Computed properties of Sn3Zn3As4 (P-42m)

This crystal was derived from Cd3Zn3As4 (P-42m; itself made from Cd3As2 by substitution) by replacing Cd by Sn.

How was it computed?
The geometry is from r2SCAN (VASP, 450 eV cutoff) under symmetry constraints. Values from PBE (VASP) and the machine-learned potential PET-OMat-S follow a separate relaxation.

Computing times, on virtual CPUs of a shared server
Method | k-points | One run
r2SCAN (VASP) | 5×5×5 | not given
r2SCAN (GPAW) | 5×5×5 | 6.8 min on 8 CPUs
PBE (VASP) | 5×5×5 | not given
PET-OMat-S | n/a | under 1 s on 1 CPU
One run is the wall time to compute the 10-atom cell from scratch, at fixed geometry with those k-points, plus any analysis of its bands, orbitals and charges, which differs between methods.

A machine-learned potential finds that this structure, once disturbed, distorts and gains at least 125 meV per atom. The density of states is a broadened average over interpolated bands, and can be 20% or more from the value at the Fermi level itself.

Where are the atoms?
Tetragonal, P-42m (No. 111), with a = 6.201 Å, c = 6.646 Å
Zn 2f (0, 1/2, 1/2), 1c (0, 0, 1/2)
As 4n (0.241, 0.241, 0.704)
Sn 2e (0, 1/2, 0), 1d (1/2, 1/2, 0)

What is known of its stability?
At 0 K, PET-OMat-S finds a vibration that is very soft or unstable. In r2SCAN it is unstable against its elements.

What does the calculation predict?
Property | r2SCAN | PBE | PET-OMat-S
Formation energy (eV/atom) | 0.172 | 0.130 | 0.114
Volume per atom (Å³) | 25.56 | 26.57 | 26.39
Density of states at E_F (states/eV per atom) | 0.27 | 0.25 | n/a

It has no band gap in r2SCAN. With 7×7×7 k-points in place of 5×5×5, r2SCAN gives a density of states at E_F of 0.31 states/eV per atom.